Relaxed structures: SnSiO4

One point defect at a time was put into strained SnSiO4: O vacancy (3-fold site); Si vacancy; Sn-on-Si antisite. The perfect cell has 24 atoms. Its lattice was held, and the atoms relaxed.

SnSiO4 (Cmmm), under +0.8% of biaxial strain in the (001) plane ({001} on the underlying tetragonal axes), relaxed in PBEsol (VASP):
{"group": "Cmmm", "cell": {"a": 6.329, "b": 6.487, "c": 2.94}, "sites": [["O", "4h", 0.2192, 0, 0.5], ["O", "4i", 0, 0.3235, 0], ["Si", "2c", 0, 0.5, 0.5], ["Sn", "2a", 0, 0, 0]]}

A neutral O vacancy (3-fold site) in SnSiO4 (Cmmm), under +0.8% of biaxial strain in the (001) plane ({001} on the underlying tetragonal axes), 24-atom cell, relaxed in PBEsol (VASP):
{"group": "Imm2", "cell": {"a": 6.487, "b": 11.762, "c": 6.329}, "sites": [["O", "2a", 0, 0, 0.2138], ["O", "2a", 0, 0, 0.7769], ["O", "2b", 0, 0.5, 0.7788], ["O", "4d", 0, 0.2472, 0.2198], ["O", "4d", 0, 0.2591, 0.7842], ["O", "8e", 0.1744, 0.3801, 0.4824], ["O", "8e", 0.1752, 0.1258, 0.5027], ["Si", "2a", 0, 0, 0.4955], ["Si", "2b", 0, 0.5, 0.5213], ["Si", "4d", 0, 0.2489, 0.5029], ["Sn", "4d", 0, 0.1273, 0.991], ["Sn", "4d", 0, 0.386, 0.0297]]}

A neutral Si vacancy in SnSiO4 (Cmmm), under +0.8% of biaxial strain in the (001) plane ({001} on the underlying tetragonal axes), 24-atom cell, spin-polarized, relaxed in PBEsol (VASP):
{"group": "Immm", "cell": {"a": 6.329, "b": 6.487, "c": 11.762}, "sites": [["O", "4e", 0.2142, 0.5, 0.5], ["O", "4f", 0.221, 0.5, 0], ["O", "8l", 0, 0.1744, 0.1193], ["O", "8l", 0, 0.1874, 0.3447], ["O", "8m", 0.2189, 0.5, 0.2504], ["Si", "2a", 0, 0, 0], ["Si", "4i", 0, 0, 0.2401], ["Sn", "4j", 0, 0.5, 0.122], ["Sn", "4j", 0, 0.5, 0.3749]]}

A neutral Sn-on-Si antisite in SnSiO4 (Cmmm), under +0.8% of biaxial strain in the (001) plane ({001} on the underlying tetragonal axes), 24-atom cell, relaxed in PBEsol (VASP):
{"group": "Immm", "cell": {"a": 6.329, "b": 6.487, "c": 11.762}, "sites": [["O", "4e", 0.2153, 0.5, 0.5], ["O", "4f", 0.196, 0.5, 0], ["O", "8l", 0, 0.1757, 0.1218], ["O", "8l", 0, 0.1861, 0.3574], ["O", "8m", 0.2206, 0.5, 0.2516], ["Si", "2a", 0, 0, 0], ["Si", "4i", 0, 0, 0.2424], ["Sn", "2c", 0, 0, 0.5], ["Sn", "4j", 0, 0.5, 0.1297], ["Sn", "4j", 0, 0.5, 0.3738]]}
